Relaxed structures from a DFT study of V on In's site in InP (F-43m); neutral

They can include metastable forms, forms that only their symmetry keeps from distorting, and reference structures, such as a clean host or a free molecule. Many lattices were held, and may come from another functional.

A supercell with the defect (31 In, 32 P and 1 V atoms, net moment 2 μB), relaxed in r2SCAN:
64
Lattice="0 11.8937 0 -11.8937 0 0 0 0 11.8937" pbc="T T T"
In -8.947 2.944 0.003
In -5.947 5.944 0.001
In 0 5.945 0
In -2.945 8.946 0.003
In -5.947 11.891 0
V 0 11.892 0
P -10.499 1.393 1.395
P -1.394 10.498 1.395
P -4.458 1.484 1.485
P -7.446 4.445 1.481
P -1.485 4.456 1.485
P -10.409 7.434 1.485
P -4.447 7.444 1.48
P -7.436 10.406 1.486
In -8.948 0.002 2.946
In -11.891 2.944 2.946
In -0.003 8.946 2.946
In -2.946 11.89 2.946
In -5.948 2.969 2.972
In -8.923 5.944 2.971
In -2.971 5.946 2.971
In -5.946 8.921 2.971
P -7.446 1.478 4.448
P -10.413 4.445 4.448
P -1.48 7.444 4.448
P -4.447 10.411 4.447
P -1.485 1.484 4.458
P -4.459 4.458 4.46
P -7.434 7.432 4.46
P -10.408 10.407 4.458
In -8.922 2.969 5.946
In -2.971 2.969 5.948
In -5.947 5.945 5.947
In 0 5.944 5.947
In -8.923 8.921 5.948
In -2.97 8.921 5.946
In -5.947 11.89 5.947
In 0 11.891 5.947
P -10.409 1.484 7.436
P -4.448 1.478 7.446
P -1.481 4.445 7.447
P -7.434 4.457 7.434
P -10.413 7.444 7.446
P -4.459 7.432 7.434
P -7.447 10.411 7.447
P -1.485 10.407 7.436
In -2.946 0.002 8.948
In -0.003 2.944 8.948
In -5.946 2.969 8.923
In -8.923 5.946 8.923
In -2.971 5.944 8.923
In -11.891 8.946 8.948
In -5.948 8.92 8.923
In -8.948 11.89 8.948
P -7.435 1.484 10.409
P -4.448 4.446 10.413
P -10.408 4.456 10.409
P -7.446 7.444 10.414
P -1.485 7.434 10.409
P -4.457 10.407 10.408
P -1.394 1.393 10.499
P -10.499 10.498 10.499
In -2.946 2.944 11.891
In -8.948 8.946 11.891

A supercell with the defect (107 In, 108 P and 1 V atoms, net moment 2 μB), relaxed in r2SCAN:
216
Lattice="0 17.8406 0 -17.8406 0 0 0 0 17.8406" pbc="T T T"
In -11.897 0 0
In -5.944 0 0
In -14.898 2.942 0.004
In -2.942 2.942 -0.002
In -8.92 2.971 0
In -11.906 5.935 0
In -5.935 5.935 0
In 0 5.944 0
In -14.869 8.92 0
In -8.92 8.921 0
In -2.971 8.92 0
In -11.906 11.906 0
In -5.934 11.906 0
In 0 11.896 0
In -14.899 14.898 -0.002
In -8.921 14.869 0
In -2.94 14.901 0.004
P -16.448 1.393 1.393
P -1.387 16.454 1.387
P -10.408 1.486 1.486
P -4.456 1.485 1.485
P -13.4 4.44 1.481
P -7.432 4.458 1.486
P -1.485 4.456 1.485
P -16.355 7.432 1.486
P -10.412 7.428 1.483
P -4.458 7.431 1.486
P -13.383 10.409 1.486
P -7.427 10.413 1.483
P -1.486 10.408 1.486
P -16.356 13.384 1.485
P -10.409 13.383 1.486
P -4.439 13.402 1.48
P -13.384 16.356 1.485
P -7.432 16.355 1.486
In -14.899 0.002 2.942
In 0.002 2.942 2.942
In -0.004 14.901 2.94
In -2.94 17.837 2.94
In -8.921 0 2.971
In -11.9 2.97 2.97
In -5.943 2.971 2.972
In -14.871 5.941 2.97
In -8.921 5.945 2.97
In -2.972 5.942 2.972
In -11.896 8.919 2.971
In -5.945 8.921 2.971
In 0 8.92 2.971
In -14.87 11.898 2.972
In -8.919 11.896 2.971
In -2.97 11.901 2.97
In -11.898 14.869 2.972
In -5.94 14.871 2.97
P -13.401 1.48 4.44
P -16.36 4.439 4.44
P -1.48 13.402 4.439
P -4.438 16.361 4.438
P -7.432 1.485 4.457
P -1.485 1.484 4.456
P -10.41 4.457 4.457
P -4.46 4.459 4.46
P -13.384 7.431 4.457
P -7.433 7.434 4.457
P -1.486 7.431 4.458
P -16.355 10.409 4.457
P -10.407 10.407 4.458
P -4.457 10.41 4.457
P -13.381 13.381 4.46
P -7.43 13.384 4.457
P -16.356 16.355 4.456
P -10.409 16.355 4.458
In -11.906 0 5.935
In -5.934 0 5.934
In 0 0 5.944
In -14.871 2.97 5.941
In -8.921 2.97 5.945
In -2.972 2.971 5.943
In -11.896 5.945 5.946
In -5.947 5.947 5.947
In 0 5.935 5.935
In -14.87 8.92 5.945
In -8.92 8.92 5.946
In -2.971 8.921 5.945
In -11.894 11.894 5.947
In -5.945 11.896 5.945
In 0 11.906 5.934
In -14.87 14.869 5.943
In -8.919 14.87 5.945
In -2.97 14.871 5.94
P -16.355 1.486 7.433
P -10.413 1.483 7.428
P -4.457 1.486 7.432
P -13.384 4.457 7.431
P -7.433 4.458 7.433
P -1.486 4.458 7.431
P -16.358 7.428 7.428
P -10.408 7.433 7.433
P -4.457 7.434 7.433
P -13.383 10.407 7.434
P -7.433 10.408 7.433
P -1.483 10.413 7.427
P -16.355 13.383 7.432
P -10.407 13.383 7.433
P -4.457 13.384 7.43
P -13.383 16.355 7.431
P -7.427 16.358 7.427
P -1.486 16.355 7.432
In -14.869 0 8.92
In -8.92 0 8.92
In -2.971 0 8.92
In -11.896 2.97 8.92
In -5.945 2.97 8.921
In 0 2.971 8.92
In -14.87 5.945 8.92
In -8.921 5.945 8.921
In -2.97 5.945 8.921
In -11.896 8.92 8.921
In -5.946 8.92 8.92
In 0 8.921 8.92
In -14.87 11.896 8.921
In -8.92 11.895 8.92
In -2.97 11.896 8.919
In -11.896 14.87 8.921
In -5.945 14.87 8.919
In 0 14.87 8.92
P -13.383 1.486 10.409
P -7.428 1.483 10.413
P -1.486 1.486 10.408
P -16.355 4.457 10.409
P -10.407 4.457 10.408
P -4.457 4.457 10.41
P -13.383 7.433 10.408
P -7.433 7.433 10.408
P -1.482 7.428 10.412
P -16.357 10.413 10.413
P -10.408 10.408 10.408
P -4.457 10.407 10.407
P -13.384 13.384 10.41
P -7.433 13.383 10.407
P -1.486 13.383 10.409
P -16.355 16.355 10.408
P -10.412 16.358 10.412
P -4.458 16.355 10.409
In -11.906 0 11.906
In -5.935 0 11.906
In 0 0 11.897
In -14.87 2.971 11.898
In -8.92 2.97 11.896
In -2.97 2.97 11.9
In -11.895 5.946 11.895
In -5.945 5.945 11.896
In 0 5.935 11.906
In -14.87 8.921 11.896
In -8.921 8.92 11.896
In -2.97 8.919 11.896
In -11.896 11.895 11.896
In -5.947 11.894 11.894
In 0 11.906 11.906
In -14.871 14.871 11.9
In -8.921 14.87 11.896
In -2.972 14.869 11.898
P -16.356 1.485 13.385
P -10.409 1.486 13.383
P -4.44 1.48 13.401
P -1.481 4.44 13.401
P -13.381 4.459 13.381
P -7.431 4.457 13.384
P -16.355 7.432 13.383
P -10.407 7.433 13.383
P -4.457 7.431 13.384
P -13.384 10.41 13.384
P -7.433 10.407 13.383
P -1.486 10.409 13.383
P -16.36 13.401 13.401
P -10.41 13.384 13.384
P -4.46 13.381 13.381
P -13.4 16.36 13.4
P -7.432 16.355 13.383
P -1.485 16.356 13.384
In -8.92 0 14.869
In -2.942 0.002 14.899
In -0.004 2.942 14.898
In -11.898 2.971 14.869
In -5.941 2.97 14.871
In -14.869 5.942 14.869
In -8.92 5.945 14.87
In -2.97 5.941 14.871
In -11.896 8.921 14.87
In -5.945 8.92 14.87
In 0 8.92 14.869
In -14.871 11.9 14.871
In -8.921 11.896 14.87
In -2.972 11.898 14.87
In -11.9 14.871 14.871
In -5.943 14.869 14.87
In 0.002 14.898 14.899
In -14.898 17.837 14.898
P -1.393 1.393 16.448
P -13.385 1.485 16.356
P -7.433 1.486 16.355
P -4.44 4.439 16.36
P -16.356 4.456 16.356
P -10.409 4.457 16.355
P -13.383 7.432 16.355
P -7.428 7.428 16.358
P -1.486 7.432 16.355
P -16.355 10.408 16.355
P -10.413 10.413 16.357
P -4.457 10.409 16.355
P -13.401 13.401 16.36
P -7.432 13.383 16.355
P -1.485 13.384 16.356
P -16.448 16.447 16.448
P -10.408 16.355 16.355
P -4.456 16.355 16.356
V -17.835 0.005 17.835

A supercell with the defect (31 In, 32 P and 1 V atoms, net moment 2 μB), relaxed in HSE06 with r2SCAN's correction to the forces for the k-mesh:
64
Lattice="0 11.8446 0 -11.8446 0 0 0 0 11.8446" pbc="T T T"
In -8.907 2.937 0.003
In -2.939 2.938 -0.001
In -5.923 5.921 0
In -0.001 5.921 0.001
In -2.939 8.906 0.003
In -5.923 11.843 0.001
V -0.002 11.843 0.002
P -10.442 1.404 1.401
P -1.403 10.442 1.403
P -4.439 1.48 1.478
P -7.413 4.432 1.474
P -1.479 4.441 1.478
P -10.365 7.406 1.478
P -4.431 7.414 1.474
P -7.405 10.367 1.478
In -8.908 0.002 2.938
In 0 2.938 2.939
In -0.003 8.906 2.939
In -2.94 11.842 2.94
In -5.924 2.959 2.96
In -8.886 5.921 2.959
In -2.96 5.923 2.96
In -5.922 8.885 2.959
P -7.413 1.476 4.429
P -1.479 1.48 4.439
P -10.368 4.432 4.429
P -4.44 4.442 4.44
P -7.402 7.404 4.44
P -1.474 7.414 4.431
P -10.364 10.366 4.438
P -4.43 10.37 4.43
In -5.923 -0.001 5.923
In -0.001 -0.001 5.923
In -8.886 2.958 5.921
In -2.96 2.959 5.924
In -5.923 5.921 5.923
In 0 5.921 5.924
In -8.886 8.885 5.924
In -2.959 8.885 5.922
P -10.364 1.481 7.403
P -4.43 1.476 7.413
P -7.403 4.442 7.402
P -1.474 4.432 7.413
P -10.368 7.415 7.413
P -4.44 7.404 7.402
P -7.413 10.371 7.413
P -1.478 10.367 7.404
In -2.939 0.002 8.908
In -0.003 2.937 8.908
In -5.922 2.958 8.886
In -8.886 5.923 8.886
In -2.959 5.921 8.886
In -11.843 8.906 8.908
In -5.924 8.885 8.886
In -8.907 11.843 8.907
P -1.401 1.404 10.442
P -7.403 1.481 10.364
P -10.364 4.441 10.364
P -4.429 4.432 10.368
P -7.413 7.415 10.368
P -1.478 7.406 10.365
P -10.441 10.445 10.441
P -4.439 10.366 10.364
In -8.908 8.906 11.843

A supercell with the defect (31 In, 32 P and 1 V atoms, net moment 2 μB), relaxed in PBEsol with r2SCAN's correction to the forces for the k-mesh:
64
Lattice="0 11.8636 0 -11.8636 0 0 0 0 11.8636" pbc="T T T"
In -5.932 0 0
In -8.932 2.931 0.006
In -5.933 5.931 0.001
In 0.001 5.931 -0.001
In -2.934 8.93 0.004
V -0.002 11.862 0.002
P -10.494 1.371 1.368
P -1.37 10.495 1.369
P -4.445 1.483 1.48
P -7.429 4.435 1.475
P -1.479 4.449 1.479
P -10.381 7.419 1.479
P -4.433 7.431 1.475
P -7.416 10.384 1.479
In -8.933 0.004 2.931
In -11.861 2.932 2.932
In -0.004 8.929 2.934
In -2.935 11.861 2.935
In -5.934 2.962 2.965
In -8.902 5.93 2.965
In -2.965 5.931 2.965
In -5.933 8.899 2.965
P -7.429 1.476 4.433
P -1.48 1.483 4.445
P -10.388 4.434 4.433
P -4.447 4.449 4.447
P -7.415 7.416 4.448
P -1.475 7.431 4.433
P -10.381 10.384 4.444
P -4.433 10.389 4.433
In 0 0 5.932
In -8.901 2.962 5.932
In -2.965 2.962 5.934
In -5.932 5.931 5.932
In -0.001 5.931 5.933
In -8.902 8.899 5.934
In -2.965 8.899 5.933
In -5.933 11.862 5.933
P -10.381 1.483 7.417
P -4.433 1.476 7.429
P -7.414 4.449 7.414
P -1.475 4.435 7.429
P -10.388 7.431 7.429
P -4.448 7.416 7.415
P -7.429 10.389 7.429
P -1.48 10.384 7.416
In -2.931 0.004 8.932
In -0.006 2.931 8.932
In -5.932 2.963 8.901
In -8.901 5.931 8.901
In -2.964 5.93 8.902
In -11.86 8.932 8.932
In -5.934 8.899 8.902
In -8.932 11.859 8.932
P -7.417 1.483 10.381
P -10.381 4.446 10.381
P -4.433 4.435 10.388
P -7.429 7.431 10.388
P -1.479 7.419 10.381
P -4.444 10.384 10.381
P -1.369 1.371 10.493
P -10.493 10.496 10.493
In -2.932 2.932 11.86
In -8.932 8.932 11.86
